Relaxed structures: MgCdTe2

Films of MgCdTe2 with (110) faces were cut to different thicknesses. Each has the bulk's composition, and bare surfaces. The in-plane lattice was held at the bulk's, and all atoms relaxed.

The (110) surface of MgCdTe2 (I-42d), 4.6 Å film, relaxed in PBEsol (VASP):
8
Lattice="7.926 -0.0001 0 -2.6604 7.4662 0 0 0 15.319" pbc="T T F"
Te 4.134 2.67 6.277
Te -1.092 6.363 6.255
Cd 3.801 0.14 7.342
Mg 6.335 3.892 7.367
Cd 7.764 0.14 7.977
Mg 2.372 3.892 7.952
Te 0.171 2.67 9.042
Te 2.871 6.363 9.064

The (110) surface of MgCdTe2 (I-42d), 6.9 Å film, relaxed in PBEsol (VASP):
12
Lattice="7.926 -0.0001 0 -2.6604 7.4662 0 0 0 17.603" pbc="T T F"
Te -1.336 6.519 6.311
Te 3.959 2.829 6.352
Cd 3.741 0.17 7.019
Mg 6.403 3.872 6.989
Te 0.184 2.674 8.784
Mg 2.851 3.579 8.802
Te 2.808 6.395 8.819
Cd -2.399 7.282 8.802
Mg 3.767 0.135 10.614
Cd 6.362 3.885 10.584
Te 3.93 2.787 11.251
Te -1.324 6.537 11.292

The (110) surface of MgCdTe2 (I-42d), 9.1 Å film, relaxed in PBEsol (VASP):
16
Lattice="7.926 -0.0001 0 -2.6604 7.4662 0 0 0 19.887" pbc="T T F"
Te 3.973 2.815 6.294
Te -1.316 6.502 6.257
Cd 3.682 0.21 7.149
Mg 6.32 3.928 7.163
Mg 2.759 3.645 8.622
Cd -2.521 7.354 8.611
Te 0.133 2.708 8.9
Te 2.739 6.436 8.938
Te 4.07 2.703 10.949
Te -1.197 6.441 10.987
Cd -1.191 3.621 11.276
Mg 1.428 7.378 11.265
Mg 7.65 0.195 12.724
Cd 2.352 3.943 12.738
Te 0.014 2.769 13.63
Te 2.643 6.548 13.593
